Relaxed structures: BSb

In BSb, a fraction x of the Sb atoms was replaced by P. Every composition used one cell of 8 atoms with 4 of these sites, and the atoms and the lattice relaxed.

B4Sb3P (P-43m), relaxed in LDA:
{"group": "P-43m", "cell": {"a": 5.007}, "sites": [["B", "4e", 0.2314, 0.2314, 0.2314], ["P", "1a", 0, 0, 0], ["Sb", "3c", 0, 0.5, 0.5]]}

B2SbP (P-4m2), relaxed in LDA:
{"group": "P-4m2", "cell": {"a": 3.404, "c": 4.877}, "sites": [["B", "2g", 0, 0.5, 0.7846], ["P", "1a", 0, 0, 0], ["Sb", "1c", 0.5, 0.5, 0.5]]}

B4SbP3 (P-43m), relaxed in LDA:
{"group": "P-43m", "cell": {"a": 4.664}, "sites": [["B", "4e", 0.2339, 0.2339, 0.7661], ["P", "3d", 0, 0, 0.5], ["Sb", "1b", 0.5, 0.5, 0.5]]}
